HfZrIn2 (P21/m)

HfZrIn2 was modelled from HfSi (Pnma) by replacing Si by In, then making a 2 + 2 superlattice of Hf and Zr (001) planes.

The geometry is from PBEsol (VASP, 450 eV cutoff) under symmetry constraints. Single-point runs followed with LAK (VASP). Values from the machine-learned potential PET-OMAD-S follow a separate relaxation.

Computing times, on virtual CPUs of a shared server
Method | k-points | One run
PBEsol (VASP) | 9×6×5 | 2.8 min on 2 CPUs
LAK (VASP) | 9×6×5 | 4.5 min on 6 CPUs
PET-OMAD-S | n/a | under 1 s on 1 CPU
One run is the wall time to compute the 8-atom cell from scratch, at fixed geometry with those k-points, plus any analysis of its bands, orbitals and charges, which differs between methods.

The density of states is a broadened average over interpolated bands, and can be 20% or more from the value at the Fermi level itself.

Formation energy (eV/atom): PBEsol gives −0.145, PET-OMAD-S gives −0.161
Volume per atom (Å³): PBEsol gives 22.23, PET-OMAD-S gives 22.09
Bulk modulus (GPa): PET-OMAD-S gives 101
Density of states within 0.4 eV of E_F (states/eV per atom): PBEsol gives 0.68, LAK gives 0.59

It has no band gap in PBEsol, and the states at the Fermi level are mainly Zr d and Hf d.

At 0 K, PET-OMAD-S finds no imaginary vibration in a supercell of 32 atoms.

The crystal is monoclinic (P21/m). Its primitive cell in JSON:
{"lattice_angstrom": [[0.0, 4.0996, 0.0], [-0.0096, 0.0, 5.7203], [7.582, 0.0, -0.0123]], "species": ["In", "In", "In", "In", "Zr", "Zr", "Hf", "Hf"], "fractional": [[0.75, 0.8446, 0.4534], [0.25, 0.1554, 0.5466], [0.25, 0.3437, 0.0438], [0.75, 0.6563, 0.9562], [0.75, 0.3711, 0.3205], [0.25, 0.6289, 0.6795], [0.25, 0.8745, 0.1782], [0.75, 0.1255, 0.8218]]}